Relaxed structures: CdPtF6

One point defect at a time was put into CdPtF6: F vacancy; Cd vacancy; Cd-on-Pt antisite. The perfect cell has 32 atoms. Its lattice was held, and the atoms relaxed.

A neutral F vacancy in CdPtF6 (R-3), 32-atom cell, spin-polarized, relaxed in PBEsol:
31
Lattice="5.1676 2.9835 -4.8419 0 -5.967 -4.8419 -5.1676 2.9835 -4.8419" pbc="T T T"
Pt 2.55 -1.489 -12.1
F -1.033 -1.457 -11.07
F 1.739 -0.131 -10.967
F -0.865 1.635 -10.986
Cd -0.029 -2.819 -9.619
Cd -2.477 1.234 -9.527
F 3.311 -3.111 -8.477
F -1.543 -0.34 -8.459
F -1.877 3.111 -8.519
F -1.866 -3.09 -8.393
F -4.388 -1.335 -8.401
F 3.549 -0.005 -8.369
F 0.83 1.387 -8.424
F 0.983 4.456 -8.407
F 0.938 -1.357 -8.283
Pt 5.137 0.011 -7.258
Pt 0.112 0.048 -7.19
F 1.781 -3.119 -6.176
F -3.385 3.102 -6.186
F -1.044 -4.435 -6.115
F -3.611 0.037 -6.138
F -0.683 1.446 -6.079
F 4.325 1.363 -6.129
F 1.779 3.108 -6.117
F -0.606 -1.291 -5.948
Cd -0.001 -5.956 -4.858
Cd -2.542 -1.472 -4.891
F 0.962 1.474 -3.623
F 0.801 -1.618 -3.538
F -1.794 0.146 -3.54
Pt 2.542 1.487 -2.497

A neutral Cd-on-Pt antisite in CdPtF6 (R-3), 32-atom cell, spin-polarized, relaxed in PBEsol:
{"group": "R-3", "cell": {"a": 10.335, "c": 14.526}, "sites": [["Cd", "3a", 0, 0, 0], ["Cd", "3b", 0, 0, 0.5], ["Cd", "9e", 0, 0.5, 0], ["F", "18f", 0.002, 0.8325, 0.4126], ["F", "18f", 0.0079, 0.6853, 0.9073], ["F", "18f", 0.0145, 0.184, 0.9123], ["F", "18f", 0.0237, 0.8469, 0.7562], ["Pt", "9d", 0, 0.5, 0.5]]}
